Relaxed structures: Y2O3

One point defect at a time was put into Y2O3: O vacancy (site 3 of 5); Y vacancy (site 2 of 3). The perfect cell has 30 atoms. Its lattice was held, and the atoms relaxed.

Y2O3 (C2/m), relaxed in PBE:
{"group": "C2/m", "cell": {"a": 14.065, "b": 3.502, "c": 8.656, "beta": 100.45}, "sites": [["O", "2b", 0, 0.5, 0], ["O", "4i", 0.0294, 0.5, 0.6573], ["O", "4i", 0.1276, 0, 0.2818], ["O", "4i", 0.1746, 0, 0.9694], ["O", "4i", 0.2067, 0, 0.6227], ["Y", "4i", 0.0321, 0, 0.8138], ["Y", "4i", 0.1353, 0.5, 0.4883], ["Y", "4i", 0.1911, 0.5, 0.1369]]}

A neutral O vacancy (site 3 of 5) in Y2O3 (C2/m), 30-atom cell, relaxed in PBE:
29
Lattice="0 -7.004 0 7.0323 -1.751 -0.0158 -1.5506 -3.502 8.5156" pbc="T T T"
O 0.022 -5.26 0.011
O 4.505 -5.258 0.231
O 4.537 -1.746 0.254
Y 2.429 -5.249 1.093
Y 2.499 -1.754 1.177
Y 6.312 -8.756 1.551
Y 6.232 -5.251 1.603
O 1.39 -6.97 2.387
O 1.35 -3.535 2.397
O 6.066 -7.031 2.909
O 6.112 -3.475 2.923
O 3.531 -8.769 3.219
Y 1.173 -8.755 4.166
Y 1.108 -5.255 4.153
Y 4.369 -7.039 4.359
Y 4.406 -3.466 4.366
O 1.989 -6.991 5.266
O 1.927 -3.514 5.294
O -0.582 -8.738 5.617
O -0.619 -5.268 5.607
O 4.107 -8.769 6.121
O 4.132 -5.236 6.082
Y -0.812 -3.503 6.92
Y -0.838 -6.999 6.969
Y 2.988 -10.513 7.321
Y 3.012 -6.997 7.333
O 0.942 -10.532 8.241
O 0.954 -6.977 8.234
O 5.445 -6.999 8.491

A neutral Y vacancy (site 2 of 3) in Y2O3 (C2/m), 30-atom cell, spin-polarized, relaxed in PBE:
29
Lattice="0 -7.004 0 7.0323 -1.751 -0.0158 -1.5506 -3.502 8.5156" pbc="T T T"
O 6.868 -7.199 0.127
O 4.58 -5.228 0.243
O 4.477 -1.783 0.226
O 0.037 -1.547 0.232
Y 2.52 -5.246 1.143
Y 2.428 -1.732 1.137
Y 6.51 -5.225 1.329
Y 6.132 -8.755 1.704
O 1.447 -3.453 2.449
O 1.304 -7.023 2.484
O 6.106 -3.636 2.902
O 3.882 -8.729 3.024
O 6.19 -6.854 2.976
O 3.467 -5.274 3.233
Y 1.244 -5.26 4.129
Y 1.039 -8.774 4.183
Y 4.344 -3.518 4.32
Y 4.339 -6.992 4.353
O 2.024 -7.067 5.229
O 2.073 -3.443 5.279
O -0.63 -5.083 5.407
O -0.723 -8.935 5.488
O 3.999 -8.768 5.98
O 4.046 -5.308 6.161
Y -0.909 -3.514 7.05
Y 2.855 -6.999 7.325
Y 3.058 -10.524 7.379
O 0.973 -10.47 8.227
O 0.904 -7.014 8.334
